Relaxed structures: SnGe3Si2N8

Biaxial strain was applied to SnGe3Si2N8 in the (001) plane. Positive strain is tensile. Indices refer to the conventional cell of the ordered crystal (Pm). The atoms and the rest of the lattice relaxed, so that the only stress is the imposed one.

SnGe3Si2N8 (Pm), -1.6% biaxial strain in the (001) plane, relaxed in PBEsol (Quantum ESPRESSO):
{"group": "Pm", "cell": {"a": 7.817, "b": 3.028, "c": 8.1, "beta": 118.6}, "sites": [["Ge", "1a", 0.1607, 0, 0.7471], ["Ge", "1b", 0.7581, 0.5, 0.5888], ["Ge", "1b", 0.8454, 0.5, 0.234], ["N", "1a", 0.2547, 0, 0.9979], ["N", "1a", 0.3502, 0, 0.6774], ["N", "1a", 0.7057, 0, 0.6859], ["N", "1a", 0.9974, 0, 0.3007], ["N", "1b", 0.0181, 0.5, 0.6572], ["N", "1b", 0.324, 0.5, 0.3784], ["N", "1b", 0.6659, 0.5, 0.9688], ["N", "1b", 0.6777, 0.5, 0.3342], ["Si", "1a", 0.2528, 0, 0.4338], ["Si", "1a", 0.5989, 0, 0.8326], ["Sn", "1b", 0.3903, 0.5, 0.1633]]}

SnGe3Si2N8 (Pm), -0.8% biaxial strain in the (001) plane, relaxed in PBEsol (Quantum ESPRESSO):
{"group": "Pm", "cell": {"a": 7.88, "b": 3.053, "c": 8.086, "beta": 118.94}, "sites": [["Ge", "1a", 0.1624, 0, 0.747], ["Ge", "1b", 0.7615, 0.5, 0.5922], ["Ge", "1b", 0.8438, 0.5, 0.2341], ["N", "1a", 0.2628, 0, 0.9994], ["N", "1a", 0.3491, 0, 0.6754], ["N", "1a", 0.7055, 0, 0.6857], ["N", "1a", 0.9943, 0, 0.3007], ["N", "1b", 0.0202, 0.5, 0.6614], ["N", "1b", 0.3178, 0.5, 0.3741], ["N", "1b", 0.6647, 0.5, 0.9673], ["N", "1b", 0.679, 0.5, 0.3362], ["Si", "1a", 0.2491, 0, 0.4302], ["Si", "1a", 0.5976, 0, 0.8313], ["Sn", "1b", 0.3923, 0.5, 0.1651]]}

SnGe3Si2N8 (Pm), +0.8% biaxial strain in the (001) plane, relaxed in PBEsol (Quantum ESPRESSO):
{"group": "Pm", "cell": {"a": 8.007, "b": 3.102, "c": 8.056, "beta": 119.63}, "sites": [["Ge", "1a", 0.1657, 0, 0.747], ["Ge", "1b", 0.7683, 0.5, 0.5994], ["Ge", "1b", 0.8398, 0.5, 0.2337], ["N", "1a", 0.2823, 0, 0.0026], ["N", "1a", 0.3465, 0, 0.6707], ["N", "1a", 0.7056, 0, 0.6859], ["N", "1a", 0.9877, 0, 0.3006], ["N", "1b", 0.0249, 0.5, 0.671], ["N", "1b", 0.3039, 0.5, 0.3642], ["N", "1b", 0.6621, 0.5, 0.9639], ["N", "1b", 0.6815, 0.5, 0.3405], ["Si", "1a", 0.2407, 0, 0.4225], ["Si", "1a", 0.5948, 0, 0.8285], ["Sn", "1b", 0.3962, 0.5, 0.1694]]}

SnGe3Si2N8 (Pm), +1.6% biaxial strain in the (001) plane, relaxed in PBEsol (Quantum ESPRESSO):
{"group": "Pm", "cell": {"a": 8.039, "b": 3.126, "c": 8.058, "beta": 119.81}, "sites": [["Ge", "1a", 0.4202, 0, 0.1675], ["Ge", "1b", 0.1681, 0.5, 0.7715], ["Ge", "1b", 0.6038, 0.5, 0.8371], ["N", "1a", 0.0193, 0, 0.7057], ["N", "1a", 0.292, 0, 0.2964], ["N", "1a", 0.6772, 0, 0.3448], ["N", "1a", 0.6833, 0, 0.9839], ["N", "1b", 0.3396, 0.5, 0.6828], ["N", "1b", 0.3502, 0.5, 0.0276], ["N", "1b", 0.6986, 0.5, 0.6607], ["N", "1b", 0.9378, 0.5, 0.2955], ["Si", "1a", 0.766, 0, 0.5929], ["Si", "1a", 0.8176, 0, 0.2355], ["Sn", "1b", 0.2264, 0.5, 0.3981]]}

SnGe3Si2N8 (Pm), +1.6% biaxial strain in the (001) plane, other dimensions held, relaxed in PBEsol (Quantum ESPRESSO):
{"group": "Pm", "cell": {"a": 8.071, "b": 3.126, "c": 8.102, "beta": 119.67}, "sites": [["Ge", "1a", 0.1682, 0, 0.7499], ["Ge", "1b", 0.7704, 0.5, 0.601], ["Ge", "1b", 0.8361, 0.5, 0.2313], ["N", "1a", 0.2999, 0, 0.0051], ["N", "1a", 0.3443, 0, 0.6678], ["N", "1a", 0.7038, 0, 0.6838], ["N", "1a", 0.9837, 0, 0.3003], ["N", "1b", 0.0278, 0.5, 0.6799], ["N", "1b", 0.296, 0.5, 0.3591], ["N", "1b", 0.6615, 0.5, 0.961], ["N", "1b", 0.6824, 0.5, 0.3425], ["Si", "1a", 0.2355, 0, 0.4197], ["Si", "1a", 0.5927, 0, 0.8258], ["Sn", "1b", 0.3976, 0.5, 0.1726]]}
